Relaxed structures: Ta3W4

One point defect at a time was put into Ta3W4: Ta vacancy (8-fold site); Ta vacancy (14-fold site). The perfect cell has 35 atoms. Its lattice was held, and the atoms relaxed.

A neutral Ta vacancy (8-fold site) in Ta3W4 (I4/mmm), 35-atom cell, relaxed in r2SCAN:
{"group": "I4/m", "cell": {"a": 7.166, "c": 22.738}, "sites": [["Ta", "4e", 0, 0, 0.2881], ["Ta", "8h", 0.0967, 0.3004, 0.5], ["Ta", "16i", 0.1011, 0.3005, 0.2115], ["W", "4e", 0, 0, 0.1383], ["W", "4e", 0, 0, 0.4277], ["W", "16i", 0.098, 0.2951, 0.0714], ["W", "16i", 0.1009, 0.3009, 0.3606]]}

A neutral Ta vacancy (8-fold site) in Ta3W4 (I4/mmm), 35-atom cell, relaxed in PBEsol:
{"group": "I4/m", "cell": {"a": 7.132, "c": 22.584}, "sites": [["Ta", "4e", 0, 0, 0.2878], ["Ta", "8h", 0.0976, 0.3007, 0.5], ["Ta", "16i", 0.1008, 0.3004, 0.2117], ["W", "4e", 0, 0, 0.1387], ["W", "4e", 0, 0, 0.428], ["W", "16i", 0.0982, 0.2954, 0.0712], ["W", "16i", 0.1006, 0.3008, 0.3604]]}

A neutral Ta vacancy (14-fold site) in Ta3W4 (I4/mmm), 35-atom cell, relaxed in r2SCAN:
{"group": "I4", "cell": {"a": 7.166, "c": 22.738}, "sites": [["Ta", "2a", 0, 0, 0.3116], ["Ta", "2a", 0, 0, 0.5996], ["Ta", "8c", 0.0926, 0.3, 0.3883], ["Ta", "8c", 0.0962, 0.2896, 0.814], ["Ta", "8c", 0.1007, 0.3, 0.0995], ["W", "2a", 0, 0, 0.0264], ["W", "2a", 0, 0, 0.1724], ["W", "2a", 0, 0, 0.4599], ["W", "2a", 0, 0, 0.7381], ["W", "8c", 0.0982, 0.2948, 0.959], ["W", "8c", 0.1006, 0.3011, 0.5272], ["W", "8c", 0.1007, 0.3012, 0.6726], ["W", "8c", 0.1013, 0.3007, 0.2405]]}

A neutral Ta vacancy (14-fold site) in Ta3W4 (I4/mmm), 35-atom cell, relaxed in PBEsol:
{"group": "I4", "cell": {"a": 7.132, "c": 22.584}, "sites": [["Ta", "2a", 0, 0, 0.312], ["Ta", "2a", 0, 0, 0.5996], ["Ta", "8c", 0.0941, 0.3001, 0.388], ["Ta", "8c", 0.0962, 0.2905, 0.8143], ["Ta", "8c", 0.1005, 0.2998, 0.0995], ["W", "2a", 0, 0, 0.0267], ["W", "2a", 0, 0, 0.1723], ["W", "2a", 0, 0, 0.4595], ["W", "2a", 0, 0, 0.7385], ["W", "8c", 0.0983, 0.295, 0.9586], ["W", "8c", 0.1004, 0.301, 0.5273], ["W", "8c", 0.1006, 0.301, 0.6725], ["W", "8c", 0.1013, 0.3007, 0.2408]]}
